Monoclinic Y4PO4I from first principles

This crystal was modelled from Bi4AsO4I (C2/m; itself made from Bi2O2Se by substitution) by replacing As by P, then replacing Bi by Y.

We optimised the atoms and lattice with plane-wave r2SCAN, keeping the symmetry. We then ran the hybrid HSE06 on the result. For comparison we relaxed it with PBEsol.

Computing times, on virtual CPUs of a shared Intel Xeon (Granite Rapids) server
Method | k-points | One run
r2SCAN | 9×9×4 | 3 min on 2 CPUs
PBEsol | 9×9×4 | 2.5 min on 1 CPU
r2SCAN+rVV10 | 9×9×4 | 4 min on 1 CPU
HSE06 | 5×5×3 | 6 min on 2 CPUs
One run is the wall time to compute the 10-atom cell from scratch, at fixed geometry with those k-points, plus any analysis of its bands, orbitals and charges, which differs between methods.

A machine-learned potential finds that this structure, once disturbed, distorts and gains at least 31 meV per atom. Spin-orbit coupling is left out of the properties listed below, though the crystal holds I. The formation energy's elemental references include the I2 molecule and orthorhombic P.

The crystal is monoclinic (C2/m). Its primitive cell in extended XYZ format, in Å:
10
Lattice="-1.6895 -1.9278 -6.0933 -1.6895 1.9278 -6.0933 7.8121 0 -0.0085" pbc="T T T"
O -1.525 0 -8.99
O 2.121 0 -2.924
O 2.312 0 -9.272
O 5.958 0 -3.205
P 3.906 0 -0.004
I 0 0 0
Y 0.265 0 -4.017
Y 0.606 0 -7.914
Y 3.827 0 -4.281
Y 4.168 0 -8.179

Property | r2SCAN | HSE06 | PBEsol
Band gap (eV) | 0.61 | 0.86 | 0.26
Formation energy (eV/atom) | −3.116 | n/a | −2.914
Volume per atom (Å³) | 18.36 | n/a | 17.79
Harmonic-mean electron mass (m_e) | 1.717 | n/a | n/a

In r2SCAN the gap is indirect; the valence edge is mainly P p; the conduction edge is mainly Y d and Y s.

At 0 K, the machine-learned potential MACE-MPA-0 finds it unstable, with imaginary vibration at the zone centre (down to 52i cm⁻¹).